Relaxed structures: NbMoS4

One point defect at a time was put into NbMoS4: S vacancy (next to 3 Nb); Mo-on-Nb antisite. The perfect cell has 24 atoms. Its lattice was held, and the atoms relaxed.

A neutral Mo-on-Nb antisite in NbMoS4 (P-6m2), 24-atom cell, relaxed in PBE+D3(BJ) (GPAW):
{"group": "P-6m2", "cell": {"a": 6.449, "c": 11.944}, "sites": [["Mo", "1a", 0, 0, 0], ["Mo", "1d", "1/3", "2/3", 0.5], ["Mo", "3k", 0.3333, 0.1667, 0.5], ["Nb", "3j", 0.0054, 0.5027, 0], ["S", "2g", 0, 0, 0.3711], ["S", "2h", "1/3", "2/3", 0.1349], ["S", "6n", 0.3299, 0.165, 0.1309], ["S", "6n", 0.5, 0, 0.3711]]}
